Tetragonal CaB2Te4 from first principles

This crystal was derived from CaB2S4 (I4/m) by replacing S by Te.

Structure relaxed by HSE06 in our DFT code. Also run on that structure: RPA@r2SCAN (VASP). Relaxed separately: r2SCAN (our DFT code).

Computing times, on virtual CPUs of a shared AMD EPYC server
Method | k-points | One run
HSE06 (our DFT code) | 6×6×6 | 82 s on 6 CPUs
HSE06 (VASP) | 3×3×3 | not given
r2SCAN (our DFT code) | 6×6×6 | 53 s on 1 CPU
MS2 (VASP) | 6×6×6 | not given
MN15-L (VASP) | 6×6×6 | not given
RS-DDH (VASP) | 3×3×3 | not given
RPA@r2SCAN (VASP) | n/a | not given
One run is the wall time to compute the 7-atom cell from scratch, at fixed geometry with those k-points, plus any analysis of its bands, orbitals and charges, which differs between methods. One run of RS-DDH (VASP) leaves out the run for its permittivity. Semilocal runs correct the energies, forces and stresses of HSE06 (VASP) for a coarse k-mesh, and a single run's time leaves them out. The RPA's time for a cell covers about twenty starts of its program, on the primitive cell and several k-meshes, which count as one run.

A machine-learned potential finds that this structure, once disturbed, distorts and gains at least 60 meV per atom. Spin-orbit coupling is left out of the properties listed below, though the crystal holds Te. The RPA's numerical error is about 5 meV per atom in a crystal with a clear gap and 15 in one without, or at times three times that, so it doesn't resolve smaller differences.

The crystal is tetragonal (I4/m). Its primitive cell in JSON:
{"lattice_angstrom": [[-4.048, 4.048, 3.0321], [4.048, -4.048, 3.0321], [4.048, 4.048, -3.0321]], "species": ["B", "B", "Te", "Te", "Te", "Te", "Ca"], "fractional": [[0.75, 0.25, 0.5], [0.25, 0.75, 0.5], [0.1558, 0.3604, 0.5162], [0.8442, 0.6396, 0.4838], [0.6396, 0.1558, 0.7955], [0.3604, 0.8442, 0.2045], [0.0, 0.0, 0.0]]}

Property | HSE06 | r2SCAN | RPA@r2SCAN
Band gap (eV) | 1.17 | 0.71 | n/a
Formation energy (eV/atom) | −0.242 | −0.247 | −0.275
Volume per atom (Å³) | 28.39 | 28.46 | n/a
Harmonic-mean electron mass (m_e) | 0.475 | 0.478 | n/a

In HSE06 the gap is indirect. Local-orbital PBEsol in the program CP2K disagrees on the band gap, giving 0.22 eV. PBEsol in our DFT code disagrees on the band gap, giving 0.28 eV. The cohesive energies that follow leave out zero-point motion and spin-orbit coupling. Auxiliary-field quantum Monte Carlo (AFQMC, in our DFT code with VASP) gives a cohesive energy of 3.58 ± 0.07 eV/atom at the HSE06 geometry, while PBEsol gives 3.96, r2SCAN gives 3.61, Hartree-Fock gives 2.00 and the RPA on Hartree-Fock's orbitals gives 3.25.

At 0 K, PBEsol in our DFT code finds it unstable, with imaginary vibration at the zone centre (down to 93i cm⁻¹).